Crystal record: LaCeNi2O6 (R32)

This crystal was derived from LaNiO3 (R-3c) by replacing 50% of the La by Ce in an ordered pattern.

Structure relaxed by PBEsol in our DFT code. Relaxed separately: the machine-learned potential PET-OMat-S, r2SCAN (our DFT code) and MS0 (VASP).

Computing times, on virtual CPUs of a shared AMD EPYC server
Method | k-points | One run
PBEsol (our DFT code) | 7×7×7 | 57 s on 1 CPU
r2SCAN (our DFT code) | 7×7×7 | 1.9 min on 1 CPU
MS0 (VASP) | 7×7×7 | not given
PET-OMat-S | n/a | under 1 s on 1 CPU
One run is the wall time to compute the 10-atom cell from scratch, at fixed geometry with those k-points, plus any analysis of its bands, orbitals and charges, which differs between methods.

A machine-learned potential finds that this structure, once disturbed, distorts and gains at least 38 meV per atom. The properties listed below are for a state with no moment on Ni. MS0 is the first meta-GGA “made simple”. The density of states is a broadened average over interpolated bands, and can be 20% or more from the value at the Fermi level itself. A review of the runs doubts the density of states, as the average over energy may be far from the value at the Fermi level itself, and can even change the other way.

The crystal is trigonal (R32). Its primitive cell in POSCAR format:
LaCeNi2O6
1.0
2.7122 1.5659 4.2598
-2.7122 1.5659 4.2598
0 -3.1317 4.2598
O Ni Ce La
6 2 1 1
Direct
0.6676 0.8324 0.25
0.3099 0.1901 0.75
0.25 0.6676 0.8324
0.75 0.3099 0.1901
0.8324 0.25 0.6676
0.1901 0.75 0.3099
0.9995 0.9995 0.9995
0.5005 0.5005 0.5005
0.25 0.25 0.25
0.75 0.75 0.75

Property | Method and value
Formation energy (eV/atom) | PBEsol gives −2.260, r2SCAN gives −2.450, MS0 gives −2.438
Volume per atom (Å³) | PBEsol gives 10.85, PET-OMat-S gives 11.69, r2SCAN gives 11.05, MS0 gives 11.13
Density of states within 0.4 eV of E_F (states/eV per atom) | PBEsol gives 1.26, r2SCAN gives 1.42, MS0 gives 1.38

It has no band gap in PBEsol, and the states at the Fermi level are mainly Ce f and Ni d.

At 0 K, PBEsol finds it unstable, with imaginary vibration at the zone centre (down to 81i cm⁻¹).